Relaxed structures: Pb2NbSnO6

In Pb2NbSnO6, every Pb atom was replaced by Sr or Ba. Each began in the structure of Pb2NbSnO6, and the atoms and the lattice relaxed within its symmetry.

Ba2NbSnO6 (P4/mmm), held on the lattice of Pb2NbSnO6, relaxed in PBE (VASP):
{"group": "P4/mmm", "cell": {"a": 4.133, "c": 8.276}, "sites": [["Ba", "2h", 0.5, 0.5, 0.2491], ["Nb", "1a", 0, 0, 0], ["O", "2e", 0, 0.5, 0.5], ["O", "2f", 0, 0.5, 0], ["O", "2g", 0, 0, 0.2388], ["Sn", "1b", 0, 0, 0.5]]}
